Relaxed structures: Li3PS2Se2

One point defect at a time was put into Li3PS2Se2: S vacancy; Li-on-Se antisite. The perfect cell has 32 atoms. Its lattice was held, and the atoms relaxed.

A neutral S vacancy in Li3PS2Se2 (P-421m), 32-atom cell, relaxed in PBE:
31
Lattice="0 0 8.7257 0 -8.7257 0 9.0999 4.3628 -4.3628" pbc="T T T"
Li 6.253 -2.209 -2.189
Li 6.253 2.209 -2.189
Se 4.809 -4.363 -1.709
P 9.086 0 -0.286
Se 7.813 -1.896 -0.167
Se 7.813 1.896 -0.167
S 2.358 -6.005 0.245
P 3.63 -4.363 0.22
S 2.358 -2.72 0.245
Li 2.912 0 0.489
S 0.747 0 1.683
Se 4.936 -4.363 2.008
Li 6.34 -2.186 2
Li 6.34 2.186 2
Se 4.948 0 2.266
Li 1.04 -6.432 2.392
Li 1.04 -2.294 2.392
P 3.798 0 4.188
S 2.576 -7.042 4.279
P 8.699 -4.363 4.311
Se 7.52 -2.468 4.298
S 2.576 -1.684 4.279
Se 7.52 2.468 4.298
Li 0.436 0 4.53
Li 3.329 -4.363 4.681
S 1.105 -4.363 5.887
Se 5.01 0 6.053
Li 1.972 -6.568 6.6
Li 1.972 -2.157 6.6
S 0.916 0 7.069
Li 0.436 -4.363 8.256

A neutral Li-on-Se antisite in Li3PS2Se2 (P-421m), 32-atom cell, spin-polarized, relaxed in PBE:
32
Lattice="0 0 8.7257 0 -8.7257 0 9.0999 4.3628 -4.3628" pbc="T T T"
Se 4.909 0 -2.306
Li 6.686 -1.823 -2.054
Li 6.686 1.823 -2.054
Li 0.689 -4.363 -0.103
Li 2.983 0 0.029
S 2.572 -6.026 0.059
P 3.912 -4.363 0.129
S 2.572 -2.7 0.059
Se 7.575 -2.301 0.168
P 8.474 0 0.152
Se 7.575 2.301 0.168
S 0.85 0 1.79
Li 1.642 -6.486 2.241
Li 6.073 -2.335 2.157
Li 1.642 -2.24 2.241
Li 6.073 2.335 2.157
Se 4.478 -4.363 2.376
Se 5.06 0 2.619
S 0.5 -4.363 2.691
Li 2.48 -4.363 4.105
Li 5.876 -4.363 4.364
Se 7.509 -2.506 4.392
P 3.808 0 4.45
Se 7.509 2.506 4.392
S 2.565 -7.065 4.455
P 8.781 -4.363 4.469
S 2.565 -1.661 4.455
Li 0.231 0 4.498
S 0.865 -4.363 6.038
Li 1.682 -6.528 6.613
Li 1.682 -2.198 6.613
S 0.893 0 7.17
